Relaxed structures: Mg2NiSi

Films of Mg2NiSi with (10-10) faces were cut to different thicknesses. Each has the bulk's composition, and bare surfaces. Indices refer to the conventional cell of the ordered crystal (P63/mmc). The in-plane lattice was held at the bulk's, and all atoms relaxed.

Mg2NiSi (P63/mmc), relaxed in PBEsol:
{"group": "P6_3/mmc", "cell": {"a": 4.093, "c": 8.524}, "sites": [["Mg", "4f", "1/3", "2/3", 0.5868], ["Ni", "2c", "1/3", "2/3", 0.25], ["Si", "2b", 0, 0, 0.25]]}

The (10-10) surface of Mg2NiSi (P63/mmc), 3.5 Å film, relaxed in r2SCAN:
8
Lattice="4.0952 0 0 0 8.582 0 0 0 15.3641" pbc="T T F"
Mg 0 0 6.334
Mg 0 4.291 6.334
Ni 0 2.145 7.682
Si 2.048 2.145 7.682
Ni 0 6.436 7.682
Si 2.048 6.436 7.682
Mg 0 0 9.03
Mg 0 4.291 9.03

The (10-10) surface of Mg2NiSi (P63/mmc), 3.5 Å film, relaxed in PBEsol:
8
Lattice="4.0928 0 0 0 8.5241 0 0 0 15.3641" pbc="T T F"
Mg 0 0 6.329
Mg 0 4.262 6.329
Ni 0 2.131 7.682
Si 2.046 2.131 7.682
Ni 0 6.393 7.682
Si 2.046 6.393 7.682
Mg 0 0 9.035
Mg 0 4.262 9.035

The (10-10) surface of Mg2NiSi (P63/mmc), 7.1 Å film, relaxed in r2SCAN:
16
Lattice="4.0952 0 0 0 8.582 0 0 0 18.9104" pbc="T T F"
Mg 0 4.73 6.676
Mg 0 8.143 6.676
Ni 0 2.145 7.008
Si 2.048 6.436 7.34
Si 2.048 2.145 7.806
Ni 0 6.436 8.716
Mg 0 0.826 9.23
Mg 0 3.465 9.23
Mg 2.048 5.117 9.68
Mg 2.048 7.756 9.68
Ni 2.048 2.145 10.194
Si 0 6.436 11.105
Si 0 2.145 11.57
Ni 2.048 6.436 11.902
Mg 2.048 0.439 12.234
Mg 2.048 3.852 12.234

The (10-10) surface of Mg2NiSi (P63/mmc), 7.1 Å film, relaxed in PBEsol:
16
Lattice="4.0928 0 0 0 8.5241 0 0 0 18.9104" pbc="T T F"
Mg 0 4.738 6.602
Mg 0 8.048 6.602
Ni 0 2.131 6.897
Si 2.046 6.393 7.501
Si 2.046 2.131 7.686
Ni 0 6.393 8.793
Mg 0 0.787 9.075
Mg 0 3.475 9.075
Mg 2.046 5.049 9.836
Mg 2.046 7.737 9.836
Ni 2.046 2.131 10.117
Si 0 6.393 11.225
Si 0 2.131 11.409
Ni 2.046 6.393 12.014
Mg 2.046 0.476 12.309
Mg 2.046 3.786 12.309

The (10-10) surface of Mg2NiSi (P63/mmc), 10.6 Å film, relaxed in r2SCAN:
24
Lattice="4.0952 0 0 0 8.582 0 0 0 22.4566" pbc="T T F"
Mg 0 4.806 6.562
Mg 0 8.067 6.562
Ni 0 2.145 6.833
Si 2.048 2.145 7.636
Si 2.048 6.436 7.621
Ni 0 6.436 8.849
Mg 0 0.772 8.982
Mg 0 3.519 8.982
Mg 2.048 5.054 10.021
Mg 2.048 7.819 10.021
Ni 2.048 2.145 10.089
Si 0 6.436 11.154
Si 0 2.145 11.303
Mg 2.048 0.763 12.435
Mg 2.048 3.528 12.435
Ni 2.048 6.436 12.368
Mg 0 5.063 13.475
Mg 0 7.81 13.475
Ni 0 2.145 13.608
Si 2.048 2.145 14.836
Si 2.048 6.436 14.82
Ni 0 6.436 15.623
Mg 0 0.515 15.894
Mg 0 3.776 15.894

The (10-10) surface of Mg2NiSi (P63/mmc), 10.6 Å film, relaxed in PBEsol:
24
Lattice="4.0928 0 0 0 8.5241 0 0 0 22.4566" pbc="T T F"
Mg 0 4.77 6.534
Mg 0 8.016 6.534
Ni 0 2.131 6.825
Si 2.046 2.131 7.625
Si 2.046 6.393 7.64
Ni 0 6.393 8.858
Mg 0 0.748 8.967
Mg 0 3.514 8.967
Mg 2.046 5.007 10.031
Mg 2.046 7.779 10.031
Ni 2.046 2.131 10.077
Si 0 6.393 11.168
Si 0 2.131 11.288
Mg 2.046 0.745 12.425
Mg 2.046 3.517 12.425
Ni 2.046 6.393 12.38
Mg 0 5.01 13.49
Mg 0 7.776 13.49
Ni 0 2.131 13.598
Si 2.046 2.131 14.816
Si 2.046 6.393 14.832
Ni 0 6.393 15.632
Mg 0 0.508 15.923
Mg 0 3.754 15.923
